Relaxed structures: GaAlO3

The amount of N in GaAlO3 was varied, by putting it in place of one O atom in cells of 20 and 10 atoms. In each cell the atoms and the lattice relaxed.

N substituting for O in GaAlO3 (R-3), 8.33% N, spin-polarized, relaxed in PBEsol (VASP):
20
Lattice="2.437 4.2476 0.0329 2.4654 -4.2639 0.0095 -0.0675 -2.8617 -8.8712" pbc="T T T"
Ga 2.456 -4.256 -8.527
O 1.652 -2.723 -7.678
O 3.929 -1.489 -7.71
O 1.71 -0.11 -7.662
Al 2.408 1.401 -6.832
Al 2.416 -1.432 -6.419
O 3.383 -2.802 -5.557
O 0.739 -1.577 -5.567
O 3.121 0.07 -5.542
Ga 2.421 -4.264 -4.789
Ga 2.397 1.397 -4.069
O 1.694 -2.973 -3.306
O 1.432 -0.076 -3.304
O 4.053 -1.343 -3.215
Al 2.36 -1.442 -2.405
Al 2.42 -4.295 -2.022
O 0.924 -1.371 -1.153
N 3.171 -2.77 -1.104
O 3.216 -0.14 -1.121
Ga 2.448 1.413 -0.31

N substituting for O in GaAlO3 (R-3), 16.7% N, spin-polarized, relaxed in PBEsol (VASP):
10
Lattice="-2.4887 4.2955 -0.0162 2.4363 4.2654 0.0605 -2.5238 -1.435 -4.4819" pbc="T T T"
Ga -2.484 1.444 -4.147
O -0.769 1.314 -3.273
O -3.325 2.944 -3.252
O -1.035 4.216 -3.335
Al -0.112 2.848 -2.415
Al -2.535 4.274 -2.046
O -1.55 2.934 -1.169
O 0.735 4.143 -1.112
N -1.78 5.789 -1.101
Ga -0.025 5.723 -0.337
